Crystal record: ZrMo2N3 (P63/mcm)

The starting structure is that of MoN (P6_3/mmc), with 1/3 of the Mo replaced by Zr in one ordered arrangement.

How was it computed?
Structure relaxed by PBEsol in our DFT code. Relaxed separately: the hybrid HSE06 (our DFT code).

Computing times, on virtual CPUs of a shared AMD EPYC server
Method | k-points | One run
PBEsol (our DFT code) | 7×7×5 | 17 s on 1 CPU
r2SCAN (our DFT code) | 7×7×5 | 23 s on 1 CPU
MS-B86bl (VASP) | 7×7×5 | not given
HSE06 (our DFT code) | 7×7×5 | 55 s on 4 CPUs
HISS (our DFT code) | 7×7×5 | 52 s on 4 CPUs
PBEsol+DMFT (w2dynamics) | 10×10×8 | not given
One run is the wall time to compute the 12-atom cell from scratch, at fixed geometry with those k-points, plus any analysis of its bands, orbitals and charges, which differs between methods. DMFT's k-points and times are for primitive cells, which can have fewer atoms, and one run covers its bands and all the iterations of its loop.

The resistivity is only the part that phonons cause in a perfect, ordered crystal, by the Boltzmann equation with harmonic phonons and no thermal expansion. In tests, half of 74 compounds measured 1.1 to 2 times r2SCAN's value, or 1.2 to 2.1 times PBEsol's, in part from their defects. A quarter measured more, carbides often several times as much, and a few about a third less than was computed. The mean over directions is the inverse of the mean conductivity, and is near a polycrystal's value. HSE06 tends to make a metal's bands too wide and its moments too large, so a GGA is often nearer to measurement.

Where are the atoms?
The crystal is hexagonal (P63/mcm). Its primitive cell in JSON:
{"lattice_angstrom": [[5.0286, 0.0, 0.0], [-2.5143, 4.3549, 0.0], [0.0, 0.0, 5.7385]], "species": ["N", "N", "N", "N", "N", "N", "Zr", "Zr", "Mo", "Mo", "Mo", "Mo"], "fractional": [[0.6556, 0.0, 0.75], [0.3444, 0.0, 0.25], [0.3444, 0.3444, 0.75], [0.0, 0.3444, 0.25], [0.0, 0.6556, 0.75], [0.6556, 0.6556, 0.25], [0.0, 0.0, 0.5], [0.0, 0.0, 0.0], [0.3333, 0.6667, 0.5], [0.3333, 0.6667, 0.0], [0.6667, 0.3333, 0.5], [0.6667, 0.3333, 0.0]]}

What does the calculation predict?
Formation energy (eV/atom): PBEsol gives −0.894, HSE06 gives −0.699
Volume per atom (Å³): PBEsol gives 10.47, HSE06 gives 10.48
Resistivity from phonons at 300 K (mean over directions), in μΩ cm: PBEsol gives 29.3
Bulk modulus (GPa): PBEsol gives 329

It has no band gap in PBEsol, and the states at the Fermi level are mainly Mo d. It has none in HSE06 or HISS either. LDA in the program GPAW disagrees on the formation energy, giving −1.150 eV/atom. Local-orbital PBEsol in the program SIESTA disagrees on the formation energy, giving −1.135 eV/atom. Dynamical mean-field theory (PBEsol+DMFT in w2dynamics; U = 3.7 eV and J = 0.53 eV on Mo d; a static U of 6 eV on N p) describes the paramagnet at 600 K. Such results depend on U and J, and some true Mott insulators stay metals. The paramagnet is a Fermi liquid. It has a mass enhancement of 1.1 and no large unscreened d moment.

What is known of its stability?
At 0 K, PBEsol finds no imaginary vibration in a supercell of 96 atoms, though r2SCAN in our DFT code finds an imaginary vibration in a supercell of 324 atoms, which may only come from too few k-points.